Relaxed structures: Y3As2Bi

In Y3As2Bi, every Y atom was replaced by Sc, La, Gd or Lu. Each began in the structure of Y3As2Bi, and the atoms and the lattice relaxed within its symmetry.

Y3As2Bi (P-3m1), relaxed in PBEsol (our DFT code):
{"group": "P-3m1", "cell": {"a": 4.137, "c": 10.423}, "sites": [["As", "2d", "1/3", "2/3", 0.8421], ["Bi", "1b", 0, 0, 0.5], ["Y", "1a", 0, 0, 0], ["Y", "2d", "1/3", "2/3", 0.3099]]}

Y3As2Bi (P-3m1), relaxed in HISS (our DFT code):
{"group": "P-3m1", "cell": {"a": 4.207, "c": 10.436}, "sites": [["As", "2d", "1/3", "2/3", 0.8412], ["Bi", "1b", 0, 0, 0.5], ["Y", "1a", 0, 0, 0], ["Y", "2d", "1/3", "2/3", 0.3142]]}

Y3As2Bi (P-3m1), relaxed in rev-vdW-DF2 (CP2K):
{"group": "P-3m1", "cell": {"a": 4.192, "c": 10.518}, "sites": [["As", "2d", "1/3", "2/3", 0.842], ["Bi", "1b", 0, 0, 0.5], ["Y", "1a", 0, 0, 0], ["Y", "2d", "1/3", "2/3", 0.3103]]}

Sc3As2Bi (P-3m1), relaxed in r2SCAN (our DFT code):
{"group": "P-3m1", "cell": {"a": 3.952, "c": 9.985}, "sites": [["As", "2d", "1/3", "2/3", 0.843], ["Bi", "1b", 0, 0, 0.5], ["Sc", "1a", 0, 0, 0], ["Sc", "2d", "1/3", "2/3", 0.3062]]}

Sc3As2Bi (P-3m1), relaxed in HISS (our DFT code):
{"group": "P-3m1", "cell": {"a": 3.948, "c": 9.93}, "sites": [["As", "2d", "1/3", "2/3", 0.8426], ["Bi", "1b", 0, 0, 0.5], ["Sc", "1a", 0, 0, 0], ["Sc", "2d", "1/3", "2/3", 0.3082]]}

Sc3As2Bi (P-3m1), relaxed in HSE06 (our DFT code):
{"group": "P-3m1", "cell": {"a": 3.945, "c": 9.964}, "sites": [["As", "2d", "1/3", "2/3", 0.8429], ["Bi", "1b", 0, 0, 0.5], ["Sc", "1a", 0, 0, 0], ["Sc", "2d", "1/3", "2/3", 0.3068]]}

La3As2Bi (P-3m1), relaxed in HISS (our DFT code):
{"group": "P-3m1", "cell": {"a": 4.467, "c": 11.028}, "sites": [["As", "2d", "1/3", "2/3", 0.8405], ["Bi", "1b", 0, 0, 0.5], ["La", "1a", 0, 0, 0], ["La", "2d", "1/3", "2/3", 0.3169]]}

La3As2Bi (P-3m1), relaxed in HSE06 (our DFT code):
{"group": "P-3m1", "cell": {"a": 4.461, "c": 11.027}, "sites": [["As", "2d", "1/3", "2/3", 0.8406], ["Bi", "1b", 0, 0, 0.5], ["La", "1a", 0, 0, 0], ["La", "2d", "1/3", "2/3", 0.3165]]}

Gd3As2Bi (P-3m1), spin-polarized, relaxed in r2SCAN (our DFT code):
{"group": "P-3m1", "cell": {"a": 4.252, "c": 10.584}, "sites": [["As", "2d", "1/3", "2/3", 0.8414], ["Bi", "1b", 0, 0, 0.5], ["Gd", "1a", 0, 0, 0], ["Gd", "2d", "1/3", "2/3", 0.3133]]}

Gd3As2Bi (P-3m1), spin-polarized, relaxed in HISS (our DFT code):
{"group": "P-3m1", "cell": {"a": 4.255, "c": 10.562}, "sites": [["As", "2d", "1/3", "2/3", 0.8411], ["Bi", "1b", 0, 0, 0.5], ["Gd", "1a", 0, 0, 0], ["Gd", "2d", "1/3", "2/3", 0.3143]]}

Gd3As2Bi (P-3m1), spin-polarized, relaxed in HSE06 (our DFT code):
{"group": "P-3m1", "cell": {"a": 4.249, "c": 10.59}, "sites": [["As", "2d", "1/3", "2/3", 0.8412], ["Bi", "1b", 0, 0, 0.5], ["Gd", "1a", 0, 0, 0], ["Gd", "2d", "1/3", "2/3", 0.3133]]}

Lu3As2Bi (P-3m1), relaxed in r2SCAN (our DFT code):
{"group": "P-3m1", "cell": {"a": 4.105, "c": 10.255}, "sites": [["As", "2d", "1/3", "2/3", 0.8419], ["Bi", "1b", 0, 0, 0.5], ["Lu", "1a", 0, 0, 0], ["Lu", "2d", "1/3", "2/3", 0.311]]}

Lu3As2Bi (P-3m1), relaxed in HISS (our DFT code):
{"group": "P-3m1", "cell": {"a": 4.121, "c": 10.262}, "sites": [["As", "2d", "1/3", "2/3", 0.8416], ["Bi", "1b", 0, 0, 0.5], ["Lu", "1a", 0, 0, 0], ["Lu", "2d", "1/3", "2/3", 0.3126]]}

Lu3As2Bi (P-3m1), relaxed in HSE06 (our DFT code):
{"group": "P-3m1", "cell": {"a": 4.116, "c": 10.308}, "sites": [["As", "2d", "1/3", "2/3", 0.8419], ["Bi", "1b", 0, 0, 0.5], ["Lu", "1a", 0, 0, 0], ["Lu", "2d", "1/3", "2/3", 0.3109]]}

Lu3As2Bi (P-3m1), relaxed in rev-vdW-DF2 (CP2K):
{"group": "P-3m1", "cell": {"a": 4.097, "c": 10.262}, "sites": [["As", "2d", "1/3", "2/3", 0.8422], ["Bi", "1b", 0, 0, 0.5], ["Lu", "1a", 0, 0, 0], ["Lu", "2d", "1/3", "2/3", 0.3095]]}

La3As2Bi (P-3m1), held on the lattice of Y3As2Bi, relaxed in PBEsol (our DFT code):
{"group": "P-3m1", "cell": {"a": 4.137, "c": 10.422}, "sites": [["As", "2d", "1/3", "2/3", 0.841], ["Bi", "1b", 0, 0, 0.5], ["La", "1a", 0, 0, 0], ["La", "2d", "1/3", "2/3", 0.3144]]}

La3As2Bi (P-3m1), held on the lattice of Y3As2Bi, relaxed in r2SCAN (our DFT code):
{"group": "P-3m1", "cell": {"a": 4.208, "c": 10.486}, "sites": [["As", "2d", "1/3", "2/3", 0.8408], ["Bi", "1b", 0, 0, 0.5], ["La", "1a", 0, 0, 0], ["La", "2d", "1/3", "2/3", 0.3155]]}

La3As2Bi (P-3m1), held on the lattice of Y3As2Bi, relaxed in HISS (our DFT code):
{"group": "P-3m1", "cell": {"a": 4.207, "c": 10.436}, "sites": [["As", "2d", "1/3", "2/3", 0.8406], ["Bi", "1b", 0, 0, 0.5], ["La", "1a", 0, 0, 0], ["La", "2d", "1/3", "2/3", 0.3159]]}

La3As2Bi (P-3m1), held on the lattice of Y3As2Bi, relaxed in HSE06 (our DFT code):
{"group": "P-3m1", "cell": {"a": 4.198, "c": 10.462}, "sites": [["As", "2d", "1/3", "2/3", 0.8407], ["Bi", "1b", 0, 0, 0.5], ["La", "1a", 0, 0, 0], ["La", "2d", "1/3", "2/3", 0.3156]]}
